Relaxed structures: Fe13Ge3

The amount of Cr in Fe13Ge3 was varied, by putting it in place of one Fe atom (site 4 of 4) in cells of 32 and 16 atoms. In each cell the atoms and the lattice relaxed.

Fe13Ge3 (Pm-3m), spin-polarized, relaxed in HISS (doubtful):
{"group": "Pm-3m", "cell": {"a": 5.885}, "sites": [["Fe", "1a", 0, 0, 0], ["Fe", "1b", 0.5, 0.5, 0.5], ["Fe", "3c", 0, 0.5, 0.5], ["Fe", "8g", 0.2546, 0.2546, 0.2546], ["Ge", "3d", 0, 0, 0.5]]}

Cr substituting for Fe (site 4 of 4) in Fe13Ge3 (Pm-3m), 3.85% Cr, spin-polarized, relaxed in PBEsol (doubtful):
{"group": "R3m", "cell": {"a": 7.966, "c": 19.472}, "sites": [["Cr", "3a", 0, 0, 0.8714], ["Fe", "3a", 0, 0, 0.0006], ["Fe", "3a", 0, 0, 0.1264], ["Fe", "3a", 0, 0, 0.2508], ["Fe", "3a", 0, 0, 0.3739], ["Fe", "3a", 0, 0, 0.5001], ["Fe", "3a", 0, 0, 0.6268], ["Fe", "3a", 0, 0, 0.7496], ["Fe", "9b", 0.0012, 0.5006, 0.0004], ["Fe", "9b", 0.0023, 0.5012, 0.3755], ["Fe", "9b", 0.0054, 0.5027, 0.875], ["Fe", "9b", 0.1671, 0.3341, 0.957], ["Fe", "9b", 0.1672, 0.3345, 0.8334], ["Fe", "9b", 0.1683, 0.3366, 0.4584], ["Ge", "9b", 0.0073, 0.5036, 0.2509], ["Ge", "9b", 0.1674, 0.3348, 0.0828]]}

Cr substituting for Fe (site 4 of 4) in Fe13Ge3 (Pm-3m), 7.69% Cr, spin-polarized, relaxed in PBEsol (doubtful):
{"group": "R3m", "cell": {"a": 7.978, "c": 9.747}, "sites": [["Cr", "3a", 0, 0, 0.2572], ["Fe", "3a", 0, 0, 0.4989], ["Fe", "3a", 0, 0, 0.7457], ["Fe", "3a", 0, 0, 0.9987], ["Fe", "9b", 0, 0.5, 0.999], ["Fe", "9b", 0.0051, 0.5026, 0.2498], ["Fe", "9b", 0.1672, 0.3344, 0.085], ["Ge", "9b", 0.0057, 0.5028, 0.4994]]}
